Relaxed structures: Sc3In2GaN6

In Sc3In2GaN6, every In atom was replaced by Al or Y. Each began in the structure of Sc3In2GaN6, and the atoms and the lattice relaxed within its symmetry.

Sc3In2GaN6 (R3), relaxed in PBEsol (VASP):
{"group": "R3", "cell": {"a": 6.034, "c": 16.0}, "sites": [["Ga", "3a", 0, 0, 0.1689], ["In", "3a", 0, 0, 0.5001], ["In", "3a", 0, 0, 0.8267], ["N", "3a", 0, 0, 0.2925], ["N", "3a", 0, 0, 0.6362], ["N", "3a", 0, 0, 0.9616], ["N", "9b", 0.0046, 0.6948, 0.1282], ["Sc", "9b", 0.0021, 0.6624, 0.6631]]}

Sc3In2GaN6 (R3), relaxed in r2SCAN (our DFT code):
{"group": "R3", "cell": {"a": 6.05, "c": 16.066}, "sites": [["Ga", "3a", 0, 0, 0.1688], ["In", "3a", 0, 0, 0.5003], ["In", "3a", 0, 0, 0.8268], ["N", "3a", 0, 0, 0.2922], ["N", "3a", 0, 0, 0.636], ["N", "3a", 0, 0, 0.9612], ["N", "9b", 0.0047, 0.6948, 0.1284], ["Sc", "9b", 0.0023, 0.6623, 0.6632]]}

Sc3Al2GaN6 (R3), relaxed in PBEsol (VASP):
{"group": "R3", "cell": {"a": 5.781, "c": 15.468}, "sites": [["Al", "3a", 0, 0, 0.5], ["Al", "3a", 0, 0, 0.8339], ["Ga", "3a", 0, 0, 0.1658], ["N", "3a", 0, 0, 0.2914], ["N", "3a", 0, 0, 0.6218], ["N", "3a", 0, 0, 0.9556], ["N", "9b", 0.0091, 0.6753, 0.4679], ["Sc", "9b", 0.0005, 0.6656, 0.3293]]}

Sc3Y2GaN6 (R3), relaxed in PBEsol (VASP):
{"group": "R3", "cell": {"a": 6.42, "c": 14.204}, "sites": [["Ga", "3a", 0, 0, 0.8387], ["N", "3a", 0, 0, 0.0318], ["N", "3a", 0, 0, 0.3548], ["N", "3a", 0, 0, 0.6851], ["N", "9b", 0.0325, 0.6678, 0.5238], ["Sc", "9b", 0.0143, 0.6735, 0.6837], ["Y", "3a", 0, 0, 0.1897], ["Y", "3a", 0, 0, 0.5175]]}

Sc3Y2GaN6 (R3), relaxed in r2SCAN (our DFT code):
{"group": "R3", "cell": {"a": 6.438, "c": 14.375}, "sites": [["Ga", "3a", 0, 0, 0.8364], ["N", "3a", 0, 0, 0.0333], ["N", "3a", 0, 0, 0.3548], ["N", "3a", 0, 0, 0.6861], ["N", "9b", 0.0347, 0.6684, 0.5253], ["Sc", "9b", 0.0155, 0.6733, 0.6823], ["Y", "3a", 0, 0, 0.1898], ["Y", "3a", 0, 0, 0.5167]]}

Sc3Y2GaN6 (R3), held on the lattice of Sc3In2GaN6, relaxed in PBE (our DFT code):
{"group": "R3", "cell": {"a": 6.076, "c": 16.287}, "sites": [["Ga", "3a", 0, 0, 0.8323], ["N", "3a", 0, 0, 0.0451], ["N", "3a", 0, 0, 0.35], ["N", "3a", 0, 0, 0.7078], ["N", "9b", 0.0408, 0.685, 0.5408], ["Sc", "9b", 0.0192, 0.6804, 0.6687], ["Y", "3a", 0, 0, 0.1834], ["Y", "3a", 0, 0, 0.493]]}

Sc3Y2GaN6 (R3), held on the lattice of Sc3In2GaN6, relaxed in PBEsol (VASP):
{"group": "R3", "cell": {"a": 6.033, "c": 16.006}, "sites": [["Ga", "3a", 0, 0, 0.168], ["N", "3a", 0, 0, 0.2929], ["N", "3a", 0, 0, 0.6507], ["N", "3a", 0, 0, 0.9546], ["N", "9b", 0.018, 0.7083, 0.1265], ["Sc", "9b", 0.0057, 0.6529, 0.664], ["Y", "3a", 0, 0, 0.5066], ["Y", "3a", 0, 0, 0.8156]]}
